Relaxed structures: PdBr2

Shear strain was applied to PdBr2 between [001] and [010]. The strain is the decrease of the right angle between them, in hundredths of a radian. Only the atoms relaxed in the strained cells.

PdBr2 (C2/c), relaxed in PBE+D3(BJ) (VASP):
{"group": "C2/c", "cell": {"a": 12.679, "b": 3.941, "c": 6.563, "beta": 101.46}, "sites": [["Br", "8f", 0.1343, 0.3132, 0.3017], ["Pd", "4b", 0, 0.5, 0]]}

PdBr2 (C2/c), relaxed in LDA (GPAW):
{"group": "C2/c", "cell": {"a": 12.244, "b": 3.866, "c": 6.422, "beta": 101.82}, "sites": [["Br", "8f", 0.137, 0.307, 0.8037], ["Pd", "4b", 0, 0.5, 0]]}

PdBr2 (C2/c), +1.2% shear strain between [001] and [010], relaxed in PBE+D3(BJ) (VASP):
{"group": "P-1", "cell": {"a": 3.942, "b": 6.562, "c": 6.634, "alpha": 100.72, "beta": 107.15, "gamma": 90.69}, "sites": [["Br", "2i", 0.1766, 0.6973, 0.7321], ["Br", "2i", 0.4507, 0.8007, 0.2695], ["Pd", "1d", 0.5, 0, 0], ["Pd", "1e", 0.5, 0.5, 0]]}

PdBr2 (C2/c), +2.4% shear strain between [001] and [010], relaxed in PBE+D3(BJ) (VASP):
{"group": "P-1", "cell": {"a": 3.942, "b": 6.563, "c": 6.63, "alpha": 100.52, "beta": 107.02, "gamma": 91.38}, "sites": [["Br", "2i", 0.1749, 0.6961, 0.7328], ["Br", "2i", 0.4534, 0.7996, 0.2702], ["Pd", "1d", 0.5, 0, 0], ["Pd", "1e", 0.5, 0.5, 0]]}

PdBr2 (C2/c), +3.6% shear strain between [001] and [010], relaxed in PBE+D3(BJ) (VASP):
{"group": "P-1", "cell": {"a": 3.942, "b": 6.563, "c": 6.625, "alpha": 100.32, "beta": 106.9, "gamma": 92.06}, "sites": [["Br", "2i", 0.1725, 0.695, 0.7337], ["Br", "2i", 0.4576, 0.7988, 0.2712], ["Pd", "1d", 0.5, 0, 0], ["Pd", "1e", 0.5, 0.5, 0]]}

PdBr2 (C2/c), +3.6% shear strain between [001] and [010], relaxed in LDA (GPAW):
{"group": "P-1", "cell": {"a": 3.868, "b": 6.407, "c": 6.421, "alpha": 100.64, "beta": 92.06, "gamma": 107.15}, "sites": [["Br", "2i", 0.1632, 0.7286, 0.6929], ["Br", "2i", 0.4544, 0.2768, 0.8007], ["Pd", "1d", 0.5, 0, 0], ["Pd", "1f", 0.5, 0, 0.5]]}
